Relaxed structures: TaNbRu5Co

A uniaxial stress strained TaNbRu5Co along [100]. Positive strain is tensile. Indices refer to the conventional cell of the ordered crystal (Immm). On the cubic axes of the simpler crystal in which Co and Ru aren't told apart, [100] is of the type <110>. The atoms and the rest of the lattice relaxed, so that the only stress is the imposed one.

TaNbRu5Co (Immm), relaxed in r2SCAN:
{"group": "Immm", "cell": {"a": 5.424, "b": 5.427, "c": 7.665}, "sites": [["Co", "2d", 0, 0.5, 0], ["Nb", "2a", 0, 0, 0], ["Ru", "2b", 0, 0.5, 0.5], ["Ru", "8k", 0.25, 0.25, 0.25], ["Ta", "2c", 0, 0, 0.5]]}

TaNbRu5Co (Immm), -3% uniaxial strain along [100], relaxed in PBE:
{"group": "Immm", "cell": {"a": 5.296, "b": 5.456, "c": 7.864}, "sites": [["Co", "2d", 0, 0.5, 0], ["Nb", "2a", 0, 0, 0], ["Ru", "2b", 0, 0.5, 0.5], ["Ru", "8k", 0.25, 0.25, 0.25], ["Ta", "2c", 0, 0, 0.5]]}

TaNbRu5Co (Immm), -1.5% uniaxial strain along [100], relaxed in PBE:
{"group": "Immm", "cell": {"a": 5.378, "b": 5.46, "c": 7.786}, "sites": [["Co", "2d", 0, 0.5, 0], ["Nb", "2a", 0, 0, 0], ["Ru", "2b", 0, 0.5, 0.5], ["Ru", "8k", 0.25, 0.25, 0.25], ["Ta", "2c", 0, 0, 0.5]]}

TaNbRu5Co (Immm), +1.5% uniaxial strain along [100], relaxed in PBE:
{"group": "Immm", "cell": {"a": 5.466, "b": 5.542, "c": 7.643}, "sites": [["Co", "2b", 0, 0.5, 0.5], ["Nb", "2a", 0, 0, 0], ["Ru", "2d", 0, 0.5, 0], ["Ru", "8k", 0.25, 0.25, 0.25], ["Ta", "2c", 0, 0, 0.5]]}

TaNbRu5Co (Immm), +3% uniaxial strain along [100], relaxed in PBE:
{"group": "Immm", "cell": {"a": 5.47, "b": 5.624, "c": 7.572}, "sites": [["Co", "2b", 0, 0.5, 0.5], ["Nb", "2a", 0, 0, 0], ["Ru", "2d", 0, 0.5, 0], ["Ru", "8k", 0.25, 0.25, 0.25], ["Ta", "2c", 0, 0, 0.5]]}

TaNbRu5Co (Immm), +3% uniaxial strain along [100], relaxed in r2SCAN:
{"group": "Immm", "cell": {"a": 5.437, "b": 5.587, "c": 7.519}, "sites": [["Co", "2b", 0, 0.5, 0.5], ["Nb", "2a", 0, 0, 0], ["Ru", "2d", 0, 0.5, 0], ["Ru", "8k", 0.25, 0.25, 0.25], ["Ta", "2c", 0, 0, 0.5]]}

TaNbRu5Co (Immm), +3% uniaxial strain along [100], other dimensions held, relaxed in PBE:
{"group": "Immm", "cell": {"a": 5.463, "b": 5.624, "c": 7.713}, "sites": [["Co", "2b", 0, 0.5, 0.5], ["Nb", "2a", 0, 0, 0], ["Ru", "2d", 0, 0.5, 0], ["Ru", "8k", 0.25, 0.25, 0.25], ["Ta", "2c", 0, 0, 0.5]]}
